Relaxed structures: Ag2SiSe3

Hydrostatic pressure was applied to Ag2SiSe3. The atoms and the lattice relaxed at each pressure.

Ag2SiSe3 (Cc), unstable to distortion according to a learned potential, relaxed in r2SCAN (GPAW):
{"group": "Cc", "cell": {"a": 6.909, "b": 12.92, "c": 6.823, "beta": 103.86}, "sites": [["Ag", "4a", 0.4927, 0.2327, 0.999], ["Ag", "4a", 0.4995, 0.4018, 0.494], ["Se", "4a", 0.3695, 0.4167, 0.0938], ["Se", "4a", 0.3885, 0.2228, 0.6045], ["Se", "4a", 0.4018, 0.0617, 0.1697], ["Si", "4a", 0.0372, 0.42, 0.025]]}

Ag2SiSe3 (Cc), at 1.5 GPa, relaxed in PBEsol (VASP):
{"group": "Cc", "cell": {"a": 6.391, "b": 12.649, "c": 6.494, "beta": 90.93}, "sites": [["Ag", "4a", 0.0775, 0.132, 0.1067], ["Ag", "4a", 0.4544, 0.2326, 0.9333], ["Se", "4a", 0.0683, 0.2718, 0.8292], ["Se", "4a", 0.1137, 0.0668, 0.4806], ["Se", "4a", 0.133, 0.4374, 0.2922], ["Si", "4a", 0.4639, 0.0737, 0.472]]}

Ag2SiSe3 (Cc), at 1.5 GPa, relaxed in r2SCAN (GPAW):
{"group": "Cc", "cell": {"a": 6.48, "b": 12.852, "c": 6.58, "beta": 90.74}, "sites": [["Ag", "4a", 0.0718, 0.1327, 0.1053], ["Ag", "4a", 0.459, 0.2327, 0.9385], ["Se", "4a", 0.0719, 0.2753, 0.8346], ["Se", "4a", 0.1196, 0.0664, 0.4776], ["Se", "4a", 0.1256, 0.4396, 0.2878], ["Si", "4a", 0.4628, 0.0732, 0.4703]]}

Ag2SiSe3 (Cc), at 3 GPa, relaxed in PBEsol (VASP):
{"group": "Cc", "cell": {"a": 6.261, "b": 12.611, "c": 6.442, "beta": 90.36}, "sites": [["Ag", "4a", 0.0714, 0.1314, 0.1082], ["Ag", "4a", 0.4568, 0.2299, 0.932], ["Se", "4a", 0.0667, 0.271, 0.8277], ["Se", "4a", 0.1095, 0.0667, 0.4853], ["Se", "4a", 0.1409, 0.4383, 0.2894], ["Si", "4a", 0.4655, 0.0733, 0.4714]]}

Ag2SiSe3 (Cc), at 3 GPa, relaxed in r2SCAN (GPAW):
{"group": "Cc", "cell": {"a": 6.348, "b": 12.797, "c": 6.53, "beta": 90.14}, "sites": [["Ag", "4a", 0.0645, 0.1321, 0.1067], ["Ag", "4a", 0.4616, 0.2303, 0.9376], ["Se", "4a", 0.071, 0.2744, 0.8329], ["Se", "4a", 0.1157, 0.0663, 0.482], ["Se", "4a", 0.1333, 0.4403, 0.2851], ["Si", "4a", 0.4646, 0.073, 0.4698]]}

Ag2SiSe3 (Cc), at 6 GPa, relaxed in PBEsol (VASP):
{"group": "Cc", "cell": {"a": 6.087, "b": 12.521, "c": 6.361, "beta": 90.2}, "sites": [["Ag", "4a", 0.0623, 0.1311, 0.3896], ["Ag", "4a", 0.4594, 0.226, 0.5694], ["Se", "4a", 0.0646, 0.2701, 0.6746], ["Se", "4a", 0.1044, 0.0666, 0.0084], ["Se", "4a", 0.1521, 0.4394, 0.2142], ["Si", "4a", 0.468, 0.0727, 0.0298]]}

Ag2SiSe3 (Cc), at 6 GPa, relaxed in r2SCAN (GPAW):
{"group": "Cc", "cell": {"a": 6.169, "b": 12.682, "c": 6.45, "beta": 90.39}, "sites": [["Ag", "4a", 0.0553, 0.1318, 0.3907], ["Ag", "4a", 0.4642, 0.2266, 0.5644], ["Se", "4a", 0.0692, 0.2732, 0.6698], ["Se", "4a", 0.1107, 0.066, 0.0119], ["Se", "4a", 0.1442, 0.4412, 0.2181], ["Si", "4a", 0.4671, 0.0725, 0.031]]}
